TaTiMo4 (P-3m1)

This crystal was modelled from TaNbMo4 (P-3m1) by replacing Nb by Ti.

Structure relaxed by r2SCAN in our DFT code. Relaxed separately: PBEsol (our DFT code).

Computing times, on virtual CPUs of a shared AMD EPYC server
Method | k-points | One run
r2SCAN (our DFT code) | 10×10×7 | 30 s on 1 CPU
PBEsol (our DFT code) | 10×10×7 | 24 s on 1 CPU
rSCAN (GPAW) | 10×10×7 | not given
HSE06 (our DFT code) | 8×8×6 | 48 s on 4 CPUs
One run is the wall time to compute the 6-atom cell from scratch, at fixed geometry with those k-points, plus any analysis of its bands, orbitals and charges, which differs between methods.

The plasma energy is the unscreened one, from the bands' slopes on the Fermi surface, which was sampled on a fine grid of its own, and not on the k-mesh. It is not the plasmon's energy, which is shifted by transitions between bands. Among metals that have been measured, Drude fits to optical data mostly come within 10% of such values for simple and noble metals. They are up to about 40% lower for transition metals and their compounds, and lower still for strongly correlated ones. The mean over directions is a root mean square. Spin-orbit coupling can matter with Ta: in tests on metals with 5d elements, it lowered the plasma energy by 5% typically and 17% at most. The resistivity is only the part that phonons cause in a perfect, ordered crystal, by the Boltzmann equation with harmonic phonons and no thermal expansion. In tests, half of 74 compounds measured 1.1 to 2 times r2SCAN's value, or 1.2 to 2.1 times PBEsol's, in part from their defects. A quarter measured more, carbides often several times as much, and a few about a third less than was computed. Spin-orbit coupling is left out, and can matter with Ta: in tests with Ta, W, Re, Ir and Pt, leaving it out put the resistivity 4 to 36% low. The mean over directions is the inverse of the mean conductivity, and is near a polycrystal's value.

The crystal is trigonal (P-3m1). Its primitive cell in fractional coordinates:
a, b, c = 4.439, 4.439, 5.617 Å; α, β, γ = 90°, 90°, 120°
Ti 0 0 0.5
Mo 0.3333 0.6667 0.1745
Mo 0.6667 0.3333 0.8255
Mo 0.3333 0.6667 0.6715
Mo 0.6667 0.3333 0.3285
Ta 0 0 0

At 0 K, r2SCAN finds no imaginary vibration in a supercell of 108 atoms.

Formation energy (eV/atom): r2SCAN gives −0.113, PBEsol gives −0.122
Volume per atom (Å³): r2SCAN gives 15.98, PBEsol gives 15.63
Resistivity from phonons at 300 K (mean over directions), in μΩ cm: r2SCAN gives 10.43, PBEsol gives 8.72
Drude plasma energy (mean over directions), in eV: r2SCAN gives 6.37, PBEsol gives 6.63

It has no band gap in r2SCAN, and the states at the Fermi level are mainly Mo d and Ti d. It has none in HSE06 either.